Orthorhombic BeHgZnTe3 from first principles

The starting structure is that of ZnTe (F-43m), with 1/3 of the Zn replaced by Hg and 1/3 of the Zn replaced by Be in one ordered arrangement.

Method
HSE06: hybrid DFT (our DFT code), gave the structure
r2SCAN: meta-GGA DFT (our DFT code), relaxed for itself
PBEsol+SOC: plane-wave DFT (VASP), at the HSE06 geometry
MACE-MPA-0: machine-learned potential, relaxed for itself

Computing times, on virtual CPUs of a shared AMD EPYC server
Method | k-points | One run
HSE06 (our DFT code) | 4×4×4 | 71 s on 2 CPUs
r2SCAN (our DFT code) | 6×6×6 | 92 s on 1 CPU
PBEsol+SOC (VASP) | 6×6×6 | not given
r2SCAN (our DFT code, second run) | 6×6×6 | 38 s on 1 CPU
revPBE0 (our DFT code) | 4×4×4 | 76 s on 2 CPUs
MACE-MPA-0 | n/a | under 1 s on 1 CPU
One run is the wall time to compute the 6-atom cell from scratch, at fixed geometry with those k-points, plus any analysis of its bands, orbitals and charges, which differs between methods. Semilocal runs correct the energies, forces and stresses of HSE06 (our DFT code) and revPBE0 (our DFT code) for a coarse k-mesh, and a single run's time leaves them out.

The HSE06 k-mesh is coarse, which can put its gap about 0.05 eV off.

Properties
Band gap (eV): HSE06 gives 1.64, r2SCAN gives 1.22, PBEsol+SOC gives 0.49
Formation energy (eV/atom): HSE06 gives −0.422, r2SCAN gives −0.368, MACE-MPA-0 gives −0.312
Volume per atom (Å³): HSE06 gives 28.57, r2SCAN gives 28.59, MACE-MPA-0 gives 29.44
Bulk modulus (GPa): MACE-MPA-0 gives 48
Harmonic-mean electron mass (m_e): r2SCAN gives 0.108
Harmonic-mean hole mass (m_e): r2SCAN gives 0.21

In HSE06 the gap is direct. GAM in the program VASP disagrees on the formation energy, giving −0.018 eV/atom. revPBE0 typically makes a semiconductor's gap 0.6 eV too wide. The hybrid revPBE0 in our DFT code disagrees on the band gap, giving 2.26 eV.

Stability
At 0 K, HSE06 finds no imaginary vibration at the zone centre.

Structure
The crystal is orthorhombic (Imm2). Its primitive cell in extended XYZ format, in Å:
6
Lattice="0 -4.2891 0 -4.2819 0 0 2.1409 -2.1446 -9.3344" pbc="T T T"
Be 0 -4.289 -9.264
Zn -2.141 -2.145 -6.375
Te -2.141 -4.289 -4.834
Te 0 -2.145 -7.952
Te 0 -2.145 -1.22
Hg 0 -4.289 -3.026

Be has 4 Te at 2.50 to 2.51 Å; Zn has 4 Te at 2.64 to 2.66 Å; Hg has 4 Te at 2.80 Å.